Computed properties of Rb3NbO4 (I-42m)

The starting structure is a calculated one from the Alexandria database (agm002229319).

We optimised the atoms and lattice with plane-wave HSE06 in VASP, keeping the symmetry. For comparison we relaxed it with r2SCAN (VASP) and the machine-learned potential SevenNet-l3i5+D3(BJ).

Computing times, on virtual CPUs of a shared Intel Xeon server
Method | k-points | One run
HSE06 (VASP) | 3×3×3 | 8.1 min on 8 CPUs
r2SCAN (VASP) | 6×6×6 | 4.5 min on 2 CPUs
SCAN+rVV10 (VASP) | 6×6×6 | 6.8 min on 1 CPU
SCAN (VASP) | 6×6×6 | 9.6 min on 1 CPU
DD-r2SCANH (VASP) | 3×3×3 | 4.5 min on 8 CPUs
G0W0@PBEsol (VASP) | 3×3×3 | 11 min on 16 CPUs
evGW0@r2SCAN (VASP) | 2×2×2 | 5.7 min on 12 CPUs
SevenNet-l3i5+D3(BJ) | n/a | under 1 s on 1 CPU
One run is the wall time to compute the 8-atom cell from scratch, at fixed geometry with those k-points, plus any analysis of its bands, orbitals and charges, which differs between methods. One run of DD-r2SCANH (VASP) leaves out the run for its permittivity. Semilocal runs correct the energies, forces and stresses of HSE06 (VASP) for a coarse k-mesh, and a single run's time leaves them out.

The HSE06 k-mesh is coarse, which can put its gap about 0.05 eV off.

The crystal is tetragonal (I-42m). Its primitive cell in POSCAR format:
Rb3NbO4
1.0
5.5646 -2.9741 -2.9741
5.5646 2.9741 2.9741
-5.5646 -2.9741 2.9741
O Rb Nb
4 3 1
Direct
0.2247 0.5845 0
0.4155 0.4155 0.6402
0.5845 0.2247 0
0.7753 0.7753 0.3598
0 0 0
0.25 0.75 0.5
0.75 0.25 0.5
0.5 0.5 0

Property | Method and value
Band gap (eV) | HSE06 gives 4.69, r2SCAN gives 3.74
Formation energy (eV/atom) | HSE06 gives −2.233, r2SCAN gives −2.360, SevenNet-l3i5+D3(BJ) gives −2.136
Volume per atom (Å³) | HSE06 gives 24.61, r2SCAN gives 24.40, SevenNet-l3i5+D3(BJ) gives 24.28
Bulk modulus (GPa) | SevenNet-l3i5+D3(BJ) gives 34
Harmonic-mean electron mass (m_e) | HSE06 gives 0.577, r2SCAN gives 0.579
Harmonic-mean hole mass (m_e) | HSE06 gives 3.72, r2SCAN gives 3.86

In HSE06 the gap is indirect; the conduction edge is mainly Rb s and O s. The self-consistent evGW0@r2SCAN in the program VASP gives a band gap of 5.30 eV. The hybrid DD-r2SCANH in the program VASP disagrees on the band gap, giving 6.74 eV.

At 0 K, SevenNet-l3i5+D3(BJ) finds a vibration that is very soft or unstable.